Relaxed structures: HfWC

Films of HfWC with (11-20) faces were cut to different thicknesses. Each has the bulk's composition, and bare surfaces. The in-plane lattice was held at the bulk's, and all atoms relaxed.

The (11-20) surface of HfWC (P3m1), 4.6 Å film, relaxed in PBEsol (GPAW):
9
Lattice="4.9942 0 0 0 5.362 0 0 0 16.0929" pbc="T T F"
Hf 3.755 0.963 6.474
C 0.106 2.693 6.527
W 1.216 4.334 6.813
C 4.937 0.11 8.046
W 1.232 1.772 8.046
Hf 3.653 3.586 8.046
W 1.216 4.334 9.28
Hf 3.755 0.963 9.619
C 0.106 2.693 9.566

The (11-20) surface of HfWC (P3m1), 6.2 Å film, relaxed in PBEsol (GPAW):
12
Lattice="4.9942 0 0 0 5.362 0 0 0 17.6393" pbc="T T F"
Hf 3.799 0.917 6.459
C 0.134 2.717 6.506
W 1.228 4.351 6.784
Hf 3.651 3.582 8.007
C 4.99 0.044 8.057
W 1.18 1.795 8.057
Hf 3.651 0.901 9.632
C 4.99 2.725 9.582
W 1.18 4.476 9.583
W 1.228 1.67 10.855
C 0.134 0.036 11.133
Hf 3.799 3.598 11.181

The (11-20) surface of HfWC (P3m1), 7.7 Å film, relaxed in PBEsol (GPAW):
15
Lattice="4.9942 0 0 0 5.362 0 0 0 19.1858" pbc="T T F"
Hf 3.82 0.919 6.451
C 0.141 2.714 6.541
W 1.223 4.37 6.767
C 0.008 0.039 8.045
W 1.217 1.779 8.048
Hf 3.628 3.586 7.994
Hf 3.686 0.897 9.593
C 0.029 2.684 9.593
W 1.18 4.456 9.593
C 0.008 0.039 11.141
W 1.217 1.779 11.138
Hf 3.628 3.586 11.192
W 1.223 4.37 12.419
C 0.141 2.714 12.644
Hf 3.82 0.919 12.735
